Relaxed structures: Cd2Hg5Te7

One point defect at a time was put into Cd2Hg5Te7: Te vacancy (site 2 of 4); Hg-on-Te antisite (site 2 of 4). The perfect cell has 28 atoms. Its lattice was held, and the atoms relaxed.

Cd2Hg5Te7 (I-4m2), relaxed in r2SCAN:
{"group": "I-4m2", "cell": {"a": 4.658, "c": 45.761}, "sites": [["Cd", "4e", 0, 0, 0.2144], ["Hg", "2b", 0, 0, 0.5], ["Hg", "4e", 0, 0, 0.0716], ["Hg", "4e", 0, 0, 0.357], ["Te", "2c", 0, 0.5, 0.25], ["Te", "4f", 0, 0.5, 0.1073], ["Te", "4f", 0, 0.5, 0.5358], ["Te", "4f", 0, 0.5, 0.6789]]}

Cd2Hg5Te7 (I-4m2), relaxed in PBEsol:
{"group": "I-4m2", "cell": {"a": 4.617, "c": 45.227}, "sites": [["Cd", "4e", 0, 0, 0.2144], ["Hg", "2b", 0, 0, 0.5], ["Hg", "4e", 0, 0, 0.0716], ["Hg", "4e", 0, 0, 0.3569], ["Te", "2c", 0, 0.5, 0.25], ["Te", "4f", 0, 0.5, 0.1074], ["Te", "4f", 0, 0.5, 0.5358], ["Te", "4f", 0, 0.5, 0.679]]}

Cd2Hg5Te7 (I-4m2), relaxed in r2SCAN+D4:
{"group": "I-4m2", "cell": {"a": 4.638, "c": 45.555}, "sites": [["Cd", "4e", 0, 0, 0.2856], ["Hg", "2a", 0, 0, 0], ["Hg", "4e", 0, 0, 0.143], ["Hg", "4e", 0, 0, 0.4285], ["Te", "2d", 0, 0.5, 0.75], ["Te", "4f", 0, 0.5, 0.0358], ["Te", "4f", 0, 0.5, 0.1789], ["Te", "4f", 0, 0.5, 0.6073]]}

A neutral Te vacancy (site 2 of 4) in Cd2Hg5Te7 (I-4m2), 28-atom cell, relaxed in r2SCAN:
27
Lattice="-4.658 4.658 0 -4.658 -4.658 0 -2.329 -2.329 22.8803" pbc="T T T"
Hg -4.658 -0.048 -0.001
Hg -4.663 4.634 0.128
Te -4.661 -2.333 1.706
Te -4.659 2.252 1.689
Hg -7.008 -2.424 3.401
Hg -6.97 2.233 3.399
Te -7.273 -0.09 5.067
Te -2.047 -0.091 5.066
Hg -4.66 -0.368 5.642
Te -4.661 -2.503 7.845
Hg -9.317 -1.238 8.16
Cd -6.698 -2.022 9.653
Cd -2.629 -2.022 9.658
Te -7.021 -4.383 11.267
Te -6.958 0.273 11.267
Cd -4.66 -4.524 12.916
Cd -4.661 0.17 12.998
Te -9.323 -2.159 14.594
Te -4.657 -2.198 14.565
Hg -6.975 -2.231 16.277
Hg -2.347 -2.228 16.296
Te -6.994 -4.56 17.921
Te -6.985 0.087 17.917
Hg -4.658 -4.63 19.605
Hg -4.663 0.035 19.622
Te -4.634 -2.307 21.248
Te -9.344 -2.3 21.254

A neutral Te vacancy (site 2 of 4) in Cd2Hg5Te7 (I-4m2), 28-atom cell, relaxed in PBEsol:
27
Lattice="-4.6166 4.6166 0 -4.6166 -4.6166 0 -2.3083 -2.3083 22.6137" pbc="T T T"
Hg -4.619 -0.047 0.053
Hg -4.618 4.586 0.136
Te -4.619 -2.325 1.739
Te -4.618 2.235 1.729
Hg -6.94 -2.387 3.421
Hg -6.914 2.23 3.419
Te -7.222 -0.083 5.085
Te -2.015 -0.084 5.085
Hg -4.618 -0.427 5.688
Te -4.62 -2.544 7.742
Hg -9.234 -1.111 7.96
Cd -6.735 -1.997 9.455
Cd -2.512 -1.997 9.461
Te -6.96 -4.337 11.082
Te -6.895 0.277 11.082
Cd -4.619 -4.473 12.713
Cd -4.619 0.143 12.796
Te -4.617 -2.187 14.38
Te -9.238 -2.147 14.378
Hg -6.927 -2.213 16.065
Hg -2.311 -2.212 16.075
Te -6.931 -4.526 17.707
Te -6.924 0.085 17.706
Hg -4.618 -4.585 19.383
Hg -4.62 0.03 19.393
Te -9.253 -2.282 21.029
Te -4.601 -2.287 21.03

A neutral Hg-on-Te antisite (site 2 of 4) in Cd2Hg5Te7 (I-4m2), 28-atom cell, relaxed in r2SCAN:
28
Lattice="-4.658 4.658 0 -4.658 -4.658 0 -2.329 -2.329 22.8803" pbc="T T T"
Te -4.658 -2.329 1.549
Te -4.658 2.329 1.638
Hg -6.918 -2.332 3.255
Hg -2.398 -2.326 3.255
Te -6.987 0 4.894
Te -2.329 0 4.901
Hg -9.312 -0.115 6.588
Hg -4.662 0.115 6.588
Te -4.658 -2.329 8.079
Hg -4.658 2.329 8.328
Cd -6.805 -2.326 9.86
Cd -2.511 -2.332 9.86
Te -6.987 0 11.432
Te -2.329 0 11.425
Cd -9.319 -0.009 13.096
Cd -4.655 0.009 13.096
Te -9.316 -2.329 14.685
Te -4.658 -2.329 14.669
Hg -6.983 -2.318 16.358
Hg -6.991 2.318 16.358
Te -6.987 -4.658 17.938
Te -6.987 0 17.961
Hg -4.672 -4.658 19.613
Hg -4.644 0 19.613
Te -9.316 -2.329 21.213
Te -4.658 -2.329 21.214
Hg -6.988 -2.275 22.869
Hg -6.986 2.275 22.869

A neutral Hg-on-Te antisite (site 2 of 4) in Cd2Hg5Te7 (I-4m2), 28-atom cell, relaxed in PBEsol:
28
Lattice="-4.6166 4.6166 0 -4.6166 -4.6166 0 -2.3083 -2.3083 22.6137" pbc="T T T"
Te -4.617 -2.308 1.549
Te -4.617 2.308 1.631
Hg -6.865 -2.309 3.227
Hg -2.368 -2.308 3.227
Te -6.925 0 4.861
Te -2.308 0 4.862
Hg -9.233 -0.075 6.515
Hg -4.617 0.075 6.515
Te -4.617 -2.308 8.008
Hg -4.617 2.308 8.19
Cd -6.783 -2.307 9.73
Cd -2.45 -2.31 9.73
Te -6.925 0 11.292
Te -2.308 0 11.288
Cd -4.618 -4.609 12.929
Cd -4.615 -0.008 12.929
Te -9.233 -2.308 14.495
Te -4.617 -2.308 14.511
Hg -6.934 -2.3 16.154
Hg -6.916 2.3 16.154
Te -6.925 -4.617 17.734
Te -6.925 0 17.751
Hg -4.627 -4.613 19.379
Hg -4.606 -0.003 19.379
Te -9.233 -2.308 20.972
Te -4.617 -2.308 20.977
Hg -6.928 -2.263 22.606
Hg -6.922 2.263 22.606

A neutral Hg-on-Te antisite (site 2 of 4) in Cd2Hg5Te7 (I-4m2), 28-atom cell, relaxed in r2SCAN+D4:
28
Lattice="-4.6376 4.6376 0 -4.6376 -4.6376 0 -2.3188 -2.3188 22.7775" pbc="T T T"
Te -4.638 -2.319 1.535
Te -4.638 2.319 1.649
Hg -6.875 -2.325 3.245
Hg -2.4 -2.313 3.245
Te -6.956 0 4.876
Te -2.319 0 4.889
Hg -9.267 -0.123 6.565
Hg -4.645 0.123 6.565
Te -4.638 -2.319 8.032
Hg -4.638 2.319 8.306
Cd -6.777 -2.312 9.807
Cd -2.498 -2.325 9.807
Te -6.956 0 11.379
Te -2.319 0 11.364
Cd -9.282 -0.009 13.03
Cd -4.631 0.009 13.03
Te -9.275 -2.319 14.617
Te -4.638 -2.319 14.6
Hg -6.951 -2.302 16.28
Hg -6.962 2.302 16.28
Te -6.956 -4.638 17.852
Te -6.956 0 17.886
Hg -4.658 -4.638 19.523
Hg -4.617 0.001 19.523
Te -9.275 -2.319 21.121
Te -4.638 -2.319 21.121
Hg -6.957 -2.254 22.768
Hg -6.956 2.254 22.768
